Gd2AuSi3 (Fmmm)

The starting structure is that of Ca2AgSi3 (Fmmm), with Ca replaced by Gd, and Ag replaced by Au.

VASP relaxed the atoms and the lattice in PBE+U, with PBE PAW potentials (Si, Gd, Au), a 520 eV cutoff, Gaussian smearing of 0.1 eV, U = 6 eV on Gd f and 4×4×3 k-points along the computed cell's own vectors. The spins are collinear and spin–orbit coupling is left out, so no moment has an orbital part. An atom's moment is the part within a sphere round it, so the atoms' moments needn't add up to the cell's. In a test, a search of spin orders like the one below ended with antiparallel spins for three in four known antiferromagnets, and with parallel ones for seven in eight ferromagnets.

Computing times, on virtual CPUs of a shared Intel Xeon server
Method | k-points | Work | Runs | Total CPU time
PBE+U (VASP) | 4×4×3 | 1 cell of 24 atoms, relaxed | 8 | 41 h
A total includes any relaxation, mostly from another method's geometry, and further runs for band edges, spin states, other properties or references, whose cells and meshes can differ.

The PBE+U formation energy is against the pure elements, each relaxed by the same method, and has no fitted corrections. In a test on known compounds, such values lay typically 0.05 eV per atom from measured enthalpies, and over 0.18 in one case of ten. It doesn't show whether the crystal is stable against other compounds.

The crystal is orthorhombic (Fmmm). Its 24-atom cell in extended XYZ format, in Å:
24
Lattice="-4.1121 0 7.1247 4.1121 0 7.1247 0 8.3701 0" pbc="T T T"
Si 2.027 4.185 8.292
Si 2.027 4.185 5.957
Si -2.027 4.185 5.957
Si -2.027 4.185 8.292
Si 0 4.185 9.46
Si 0 4.185 4.789
Si -2.085 0 8.292
Si -2.085 0 5.957
Si 2.085 0 5.957
Si 2.085 0 8.292
Si 0 0 2.336
Si 0 0 11.914
Gd 2.056 6.278 3.562
Gd 0 6.338 0
Gd 2.056 2.093 3.562
Gd 0 2.032 0
Gd -2.056 2.093 3.562
Gd 0 2.153 7.125
Gd -2.056 6.278 3.562
Gd 0 6.217 7.125
Au 0 4.185 2.37
Au 0 4.185 11.88
Au 0 0 9.494
Au 0 0 4.755

Spin moments in μB, in the same order of atoms:
PBE+U: 0.00 0.00 0.00 0.00 0.00 0.00 0.00 0.00 0.00 0.00 0.00 0.00 6.93 −6.92 −6.93 6.92 −6.93 6.92 6.93 −6.92 0.00 0.00 0.00 0.00

Net spin moment of the 24-atom cell: PBE+U gives 0.00 μB
Formation energy: PBE+U gives −0.761 eV/atom
Volume: PBE+U gives 20.44 Å³ per atom

In PBE+U the state given has antiparallel spins that cancel, and no gap or one of under 0.1 eV. Its spins started with sizes of 7 μB on Gd. The cell was doubled to hold this order. The crystal was first relaxed from a start with parallel spins, and two other patterns of signs were then tried at that geometry. The lower lay 6 meV per atom of Gd below the first state, so it was relaxed in its turn and is the one given. The first had parallel spins, with a net moment of 57.36 μB for this cell. So small a difference leaves the true order open. The relaxation kept the symmetry of the atoms and their starting spins. Any distortions of under 0.02 Å were then averaged out.